AgMgCuSe2 (P2/c)

AgMgCuSe2 was modelled from KMgCuSe2 (P2/c) by replacing K by Ag.

Method
r2SCAN: meta-GGA DFT (our DFT code), gave the structure
HSE06: hybrid DFT (VASP), at the r2SCAN geometry
PBEsol: plane-wave DFT (our DFT code), relaxed for itself

Computing times, on virtual CPUs of a shared AMD EPYC server
Method | k-points | One run
r2SCAN (our DFT code) | 3×4×4 | 62 s on 1 CPU
PBEsol (our DFT code) | 3×4×4 | 32 s on 1 CPU
r2SCAN+SOC (our DFT code) | 3×4×4 | 76 s on 2 CPUs
MS-B86bl (VASP) | 3×4×4 | not given
DD-r2SCANH (VASP) | 2×3×2 | not given
HSE06 (VASP) | 3×3×3 | not given
One run is the wall time to compute the 10-atom cell from scratch, at fixed geometry with those k-points, plus any analysis of its bands, orbitals and charges, which differs between methods. One run of DD-r2SCANH (VASP) leaves out the run for its permittivity. Semilocal runs correct the energies, forces and stresses of HSE06 (VASP) for a coarse k-mesh, and a single run's time leaves them out.

An atom moved by 1.5 Å as the cell relaxed, so its bonds may not be those that it was built with. The cell's proportions changed by 91% as it relaxed. To within 0.02 Å, the relaxed crystal has the higher symmetry Pccm. A machine-learned potential finds that this structure, once disturbed, distorts and gains at least 11 meV per atom. In a test of crystals so near a higher symmetry, about one in twenty had stopped over 1 meV per atom short of its minimum. The HSE06 k-mesh is coarse, which can put its gap about 0.05 eV off.

Structure
The crystal is monoclinic (P2/c). Its primitive cell in POSCAR format:
AgMgCuSe2
1.0
4.916 0 0.5477
0 6.5663 0
-0.7591 0 6.8153
Mg Ag Cu Se
2 2 2 4
Direct
0.5 0 0.25
0.5 0 0.75
0 0.5 0.25
0 0.5 0.75
0.5 0.5 0
0.5 0.5 0.5
0.2329 0.2179 0
0.7671 0.7821 0
0.7671 0.2179 0.5
0.2329 0.7821 0.5

Stability
At 0 K, r2SCAN finds a vibration that is very soft or unstable.

Properties
Property | r2SCAN | HSE06 | PBEsol
Band gap (eV) | 1.61 | 2.23 | 0.85
Formation energy (eV/atom) | −0.577 | n/a | −0.422
Volume per atom (Å³) | 22.27 | n/a | 21.17
Harmonic-mean electron mass (m_e) | 0.349 | 0.289 | 0.314

In r2SCAN the gap is indirect; the valence edge is mainly Se p and Cu d; the conduction edge is mainly Ag s and Mg s. Local-orbital LDA in the program SIESTA has no result, as it relaxes the parent to another structure.